BaCaIn2AsP (C2/m)

This crystal was modelled from BaCaAg2As2 (P-3m1) by replacing 50% of the As by P in an ordered pattern, then replacing Ag by In.

Method
Our DFT code relaxed the cell in r2SCAN, with our DFT code's soft PAW datasets, plane waves to 500 eV, Gaussian smearing of 0.1 eV. That geometry also served for G0W0@r2SCAN (VASP). A copy was also relaxed with PBEsol (our DFT code).

Computing times, on virtual CPUs of a shared AMD EPYC server
Method | k-points | One run
r2SCAN (our DFT code) | 7×5×7 | 2.3 min on 2 CPUs
PBEsol (our DFT code) | 7×5×7 | 2.7 min on 1 CPU
r2SCAN+SOC (our DFT code) | 7×5×7 | 4 min on 6 CPUs
TASK (GPAW) | 7×5×7 | not given
M05-2X (VASP) | 4×3×4 | not given
HSE06 (our DFT code) | 7×5×7 | 47 s on 16 CPUs
G0W0@r2SCAN (VASP) | 3×2×3 | not given
evGW0@r2SCAN (VASP) | 2×2×2 | not given
One run is the wall time to compute the 12-atom cell from scratch, at fixed geometry with those k-points, plus any analysis of its bands, orbitals and charges, which differs between methods.

An atom moved by 1.0 Å as the cell relaxed, so its bonds may not be those that it was built with. The cell's proportions changed by 37% as it relaxed. The G0W0@r2SCAN gap is rough, as its basis and k-mesh aren't fully converged. The formation energy's elemental references include orthorhombic P.

Structure
Monoclinic, C2/m (No. 12), with a = 22.980 Å, b = 4.257 Å, c = 7.416 Å, β = 108.4°
Ca 2a (0, 0, 0), 2d (0, 1/2, 1/2)
P 4i (0.0705, 0, 0.740)
As 4i (0.5925, 0, 0.255)
In 4i (0.1397, 0, 0.515), 4i (0.3673, 0, 0.079)
Ba 4i (0.2269, 0, 0.233)

Properties
Property | r2SCAN | G0W0@r2SCAN | PBEsol
Band gap (eV) | 0.48 | 0.65 | 0.16
Formation energy (eV/atom) | −0.825 | n/a | −0.671
Volume per atom (Å³) | 28.69 | n/a | 27.65
Harmonic-mean hole mass (m_e) | 0.35 | n/a | n/a

The self-consistent evGW0@r2SCAN in the program VASP gives a band gap of 0.62 eV. M05-2X typically makes a semiconductor's gap 2.1 eV too wide. The hybrid M05-2X in the program VASP disagrees on the band gap, giving 2.44 eV. TASK in the program GPAW disagrees on the harmonic-mean hole mass, giving 0.64 m_e.

Stability
At 0 K, r2SCAN finds no imaginary vibration at the zone centre, though the machine-learned potential MACE-MPA-0 finds a vibration that is very soft or unstable.